Relaxed structures: Cd7HgSe7Te

The amount of Ga in Cd7HgSe7Te was varied, by putting it in place of one Cd atom (site 4 of 7) in cells of 48 and 16 atoms. In each cell the atoms and the lattice relaxed.

Cd7HgSe7Te (P3m1), relaxed in LDA (GPAW):
{"group": "P3m1", "cell": {"a": 4.28, "c": 28.022}, "sites": [["Cd", "1a", 0, 0, 0.0044], ["Cd", "1a", 0, 0, 0.4976], ["Cd", "1a", 0, 0, 0.7431], ["Cd", "1c", "2/3", "1/3", 0.1269], ["Cd", "1c", "2/3", "1/3", 0.375], ["Cd", "1c", "2/3", "1/3", 0.6202], ["Cd", "1c", "2/3", "1/3", 0.8821], ["Hg", "1a", 0, 0, 0.2515], ["Se", "1a", 0, 0, 0.0971], ["Se", "1a", 0, 0, 0.3454], ["Se", "1a", 0, 0, 0.5907], ["Se", "1c", "2/3", "1/3", 0.2198], ["Se", "1c", "2/3", "1/3", 0.4681], ["Se", "1c", "2/3", "1/3", 0.7134], ["Se", "1c", "2/3", "1/3", 0.9743], ["Te", "1a", 0, 0, 0.842]]}

Cd7HgSe7Te (P3m1), relaxed in r2SCAN+rVV10 (our DFT code):
{"group": "P3m1", "cell": {"a": 4.356, "c": 28.445}, "sites": [["Cd", "1a", 0, 0, 0.0046], ["Cd", "1a", 0, 0, 0.4973], ["Cd", "1a", 0, 0, 0.743], ["Cd", "1c", "2/3", "1/3", 0.1272], ["Cd", "1c", "2/3", "1/3", 0.3744], ["Cd", "1c", "2/3", "1/3", 0.62], ["Cd", "1c", "2/3", "1/3", 0.8823], ["Hg", "1a", 0, 0, 0.2514], ["Se", "1a", 0, 0, 0.0977], ["Se", "1a", 0, 0, 0.3451], ["Se", "1a", 0, 0, 0.5904], ["Se", "1c", "2/3", "1/3", 0.2204], ["Se", "1c", "2/3", "1/3", 0.4676], ["Se", "1c", "2/3", "1/3", 0.7131], ["Se", "1c", "2/3", "1/3", 0.975], ["Te", "1a", 0, 0, 0.8421]]}

Cd7HgSe7Te (P3m1), relaxed in mBEEF (VASP):
{"group": "P3m1", "cell": {"a": 4.399, "c": 28.729}, "sites": [["Cd", "1a", 0, 0, 0.0042], ["Cd", "1a", 0, 0, 0.4974], ["Cd", "1a", 0, 0, 0.744], ["Cd", "1c", "2/3", "1/3", 0.1275], ["Cd", "1c", "2/3", "1/3", 0.3741], ["Cd", "1c", "2/3", "1/3", 0.6207], ["Cd", "1c", "2/3", "1/3", 0.8812], ["Hg", "1a", 0, 0, 0.2511], ["Se", "1a", 0, 0, 0.0975], ["Se", "1a", 0, 0, 0.3444], ["Se", "1a", 0, 0, 0.5906], ["Se", "1c", "2/3", "1/3", 0.2209], ["Se", "1c", "2/3", "1/3", 0.4674], ["Se", "1c", "2/3", "1/3", 0.7138], ["Se", "1c", "2/3", "1/3", 0.9741], ["Te", "1a", 0, 0, 0.8427]]}

Cd7HgSe7Te (P3m1), relaxed in HSE06 (VASP):
{"group": "P3m1", "cell": {"a": 4.387, "c": 28.641}, "sites": [["Cd", "1a", 0, 0, 0.0045], ["Cd", "1a", 0, 0, 0.4973], ["Cd", "1a", 0, 0, 0.7432], ["Cd", "1c", "2/3", "1/3", 0.1272], ["Cd", "1c", "2/3", "1/3", 0.3743], ["Cd", "1c", "2/3", "1/3", 0.6202], ["Cd", "1c", "2/3", "1/3", 0.882], ["Hg", "1a", 0, 0, 0.2512], ["Se", "1a", 0, 0, 0.0976], ["Se", "1a", 0, 0, 0.3448], ["Se", "1a", 0, 0, 0.5905], ["Se", "1c", "2/3", "1/3", 0.2206], ["Se", "1c", "2/3", "1/3", 0.4676], ["Se", "1c", "2/3", "1/3", 0.7134], ["Se", "1c", "2/3", "1/3", 0.9748], ["Te", "1a", 0, 0, 0.8424]]}

Ga substituting for Cd (site 4 of 7) in Cd7HgSe7Te (P3m1), 4.76% Ga, relaxed in r2SCAN (our DFT code):
{"group": "P31m", "cell": {"a": 7.602, "c": 28.452}, "sites": [["Cd", "1a", 0, 0, 0.1171], ["Cd", "1a", 0, 0, 0.6281], ["Cd", "1a", 0, 0, 0.8721], ["Cd", "2b", "1/3", "2/3", 0.119], ["Cd", "2b", "1/3", "2/3", 0.3804], ["Cd", "2b", "1/3", "2/3", 0.6242], ["Cd", "2b", "1/3", "2/3", 0.8725], ["Cd", "3c", 0, 0.6654, 0.9956], ["Cd", "3c", 0, 0.6658, 0.2582], ["Cd", "3c", 0, 0.6719, 0.5032], ["Ga", "1a", 0, 0, 0.3791], ["Hg", "3c", 0, 0.6658, 0.7493], ["Se", "1a", 0, 0, 0.0249], ["Se", "1a", 0, 0, 0.2924], ["Se", "1a", 0, 0, 0.5333], ["Se", "1a", 0, 0, 0.7782], ["Se", "2b", "1/3", "2/3", 0.0262], ["Se", "2b", "1/3", "2/3", 0.2875], ["Se", "2b", "1/3", "2/3", 0.5288], ["Se", "2b", "1/3", "2/3", 0.7787], ["Se", "3c", 0, 0.6644, 0.6535], ["Se", "3c", 0, 0.6667, 0.9022], ["Se", "3c", 0, 0.6889, 0.4071], ["Te", "3c", 0, 0.6691, 0.1592]]}

Ga substituting for Cd (site 4 of 7) in Cd7HgSe7Te (P3m1), 4.76% Ga, relaxed in PBEsol (our DFT code):
{"group": "P31m", "cell": {"a": 7.535, "c": 28.217}, "sites": [["Cd", "1a", 0, 0, 0.117], ["Cd", "1a", 0, 0, 0.6279], ["Cd", "1a", 0, 0, 0.8723], ["Cd", "2b", "1/3", "2/3", 0.1192], ["Cd", "2b", "1/3", "2/3", 0.38], ["Cd", "2b", "1/3", "2/3", 0.624], ["Cd", "2b", "1/3", "2/3", 0.8726], ["Cd", "3c", 0, 0.6653, 0.9958], ["Cd", "3c", 0, 0.6658, 0.258], ["Cd", "3c", 0, 0.6719, 0.5034], ["Ga", "1a", 0, 0, 0.3789], ["Hg", "3c", 0, 0.6658, 0.7492], ["Se", "1a", 0, 0, 0.0249], ["Se", "1a", 0, 0, 0.2918], ["Se", "1a", 0, 0, 0.5332], ["Se", "1a", 0, 0, 0.7784], ["Se", "2b", "1/3", "2/3", 0.0265], ["Se", "2b", "1/3", "2/3", 0.2872], ["Se", "2b", "1/3", "2/3", 0.5288], ["Se", "2b", "1/3", "2/3", 0.7789], ["Se", "3c", 0, 0.6643, 0.6536], ["Se", "3c", 0, 0.6667, 0.9024], ["Se", "3c", 0, 0.6875, 0.4071], ["Te", "3c", 0, 0.6693, 0.1592]]}

Ga substituting for Cd (site 4 of 7) in Cd7HgSe7Te (P3m1), 4.76% Ga, relaxed in r2SCAN+rVV10 (our DFT code):
{"group": "P31m", "cell": {"a": 7.559, "c": 28.279}, "sites": [["Cd", "1a", 0, 0, 0.1168], ["Cd", "1a", 0, 0, 0.6286], ["Cd", "1a", 0, 0, 0.8719], ["Cd", "2b", "1/3", "2/3", 0.119], ["Cd", "2b", "1/3", "2/3", 0.3808], ["Cd", "2b", "1/3", "2/3", 0.6239], ["Cd", "2b", "1/3", "2/3", 0.8724], ["Cd", "3c", 0, 0.6652, 0.9955], ["Cd", "3c", 0, 0.6657, 0.2583], ["Cd", "3c", 0, 0.6725, 0.5035], ["Ga", "1a", 0, 0, 0.3791], ["Hg", "3c", 0, 0.6655, 0.7491], ["Se", "1a", 0, 0, 0.0246], ["Se", "1a", 0, 0, 0.2925], ["Se", "1a", 0, 0, 0.5336], ["Se", "1a", 0, 0, 0.7779], ["Se", "2b", "1/3", "2/3", 0.0262], ["Se", "2b", "1/3", "2/3", 0.2878], ["Se", "2b", "1/3", "2/3", 0.5285], ["Se", "2b", "1/3", "2/3", 0.7786], ["Se", "3c", 0, 0.6638, 0.6534], ["Se", "3c", 0, 0.6668, 0.9021], ["Se", "3c", 0, 0.6893, 0.4072], ["Te", "3c", 0, 0.6694, 0.1594]]}

Ga substituting for Cd (site 4 of 7) in Cd7HgSe7Te (P3m1), 4.76% Ga, relaxed in HSE06 (VASP):
{"group": "P31m", "cell": {"a": 7.604, "c": 28.594}, "sites": [["Cd", "1a", 0, 0, 0.1171], ["Cd", "1a", 0, 0, 0.6275], ["Cd", "1a", 0, 0, 0.8723], ["Cd", "2b", "1/3", "2/3", 0.1189], ["Cd", "2b", "1/3", "2/3", 0.3803], ["Cd", "2b", "1/3", "2/3", 0.6246], ["Cd", "2b", "1/3", "2/3", 0.8725], ["Cd", "3c", 0, 0.6655, 0.9955], ["Cd", "3c", 0, 0.6658, 0.2574], ["Cd", "3c", 0, 0.6711, 0.5027], ["Ga", "1a", 0, 0, 0.3793], ["Hg", "3c", 0, 0.6661, 0.7489], ["Se", "1a", 0, 0, 0.0252], ["Se", "1a", 0, 0, 0.2921], ["Se", "1a", 0, 0, 0.5332], ["Se", "1a", 0, 0, 0.7789], ["Se", "2b", "1/3", "2/3", 0.0263], ["Se", "2b", "1/3", "2/3", 0.2873], ["Se", "2b", "1/3", "2/3", 0.5298], ["Se", "2b", "1/3", "2/3", 0.7791], ["Se", "3c", 0, 0.6649, 0.6543], ["Se", "3c", 0, 0.6666, 0.9026], ["Se", "3c", 0, 0.6883, 0.4072], ["Te", "3c", 0, 0.6689, 0.1587]]}

Ga substituting for Cd (site 4 of 7) in Cd7HgSe7Te (P3m1), 14.3% Ga, relaxed in r2SCAN (our DFT code):
16
Lattice="2.2004 -3.8112 0 2.2004 3.8112 0 0 0 28.0608" pbc="T T T"
Cd 2.2 -1.27 0.074
Se 2.2 -1.27 2.734
Cd 2.2 1.27 3.567
Se 2.2 1.27 6.233
Hg 2.2 -1.27 7.093
Se 2.2 -1.27 9.789
Cd 2.2 1.27 10.603
Se 2.2 1.27 13.281
Cd 2.2 -1.27 14.1
Se 2.2 -1.27 16.792
Ga 2.2 1.27 17.283
Se 2.2 1.27 19.838
Cd 2.2 -1.27 20.68
Te 2.2 -1.27 23.513
Cd 2.2 1.27 24.647
Se 2.2 1.27 27.294

Ga substituting for Cd (site 4 of 7) in Cd7HgSe7Te (P3m1), 14.3% Ga, relaxed in PBEsol (our DFT code):
16
Lattice="2.1817 -3.7788 0 2.1817 3.7788 0 0 0 27.8118" pbc="T T T"
Cd 2.182 -1.26 0.07
Se 2.182 -1.26 2.709
Cd 2.182 1.26 3.533
Se 2.182 1.26 6.179
Hg 2.182 -1.26 7.026
Se 2.182 -1.26 9.699
Cd 2.182 1.26 10.509
Se 2.182 1.26 13.165
Cd 2.182 -1.26 13.972
Se 2.182 -1.26 16.64
Ga 2.182 1.26 17.126
Se 2.182 1.26 19.671
Cd 2.182 -1.26 20.504
Te 2.182 -1.26 23.307
Cd 2.182 1.26 24.428
Se 2.182 1.26 27.051

Ga substituting for Cd (site 4 of 7) in Cd7HgSe7Te (P3m1), 14.3% Ga, relaxed in LDA (GPAW):
16
Lattice="2.1539 -3.7306 0 2.1539 3.7306 0 0 0 27.4372" pbc="T T T"
Cd 2.154 -1.244 0.06
Se 2.154 -1.244 2.664
Cd 2.154 1.244 3.473
Se 2.154 1.244 6.083
Hg 2.154 -1.244 6.932
Se 2.154 -1.244 9.579
Cd 2.154 1.244 10.373
Se 2.154 1.244 12.994
Cd 2.154 -1.244 13.785
Se 2.154 -1.244 16.417
Ga 2.154 1.244 16.899
Se 2.154 1.244 19.42
Cd 2.154 -1.244 20.238
Te 2.154 -1.244 22.997
Cd 2.154 1.244 24.091
Se 2.154 1.244 26.68

Ga substituting for Cd (site 4 of 7) in Cd7HgSe7Te (P3m1), 14.3% Ga, relaxed in r2SCAN+rVV10 (our DFT code):
16
Lattice="2.1885 -3.7906 0 2.1885 3.7906 0 0 0 27.879" pbc="T T T"
Cd 2.189 -1.264 0.073
Se 2.189 -1.264 2.72
Cd 2.189 1.264 3.546
Se 2.189 1.264 6.198
Hg 2.189 -1.264 7.049
Se 2.189 -1.264 9.729
Cd 2.189 1.264 10.535
Se 2.189 1.264 13.199
Cd 2.189 -1.264 14.011
Se 2.189 -1.264 16.688
Ga 2.189 1.264 17.162
Se 2.189 1.264 19.702
Cd 2.189 -1.264 20.538
Te 2.189 -1.264 23.354
Cd 2.189 1.264 24.487
Se 2.189 1.264 27.119

Ga substituting for Cd (site 4 of 7) in Cd7HgSe7Te (P3m1), 14.3% Ga, relaxed in mBEEF (VASP):
16
Lattice="2.2079 -3.8242 0 2.2079 3.8242 0 0 0 28.262" pbc="T T T"
Cd 2.208 -1.275 0.038
Se 2.208 -1.275 2.716
Cd 2.208 1.275 3.582
Se 2.208 1.275 6.264
Hg 2.208 -1.275 7.112
Se 2.208 -1.275 9.816
Cd 2.208 1.275 10.663
Se 2.208 1.275 13.368
Cd 2.208 -1.275 14.227
Se 2.208 -1.275 16.943
Ga 2.208 1.275 17.486
Se 2.208 1.275 20.038
Cd 2.208 -1.275 20.878
Te 2.208 -1.275 23.7
Cd 2.208 1.275 24.797
Se 2.208 1.275 27.451
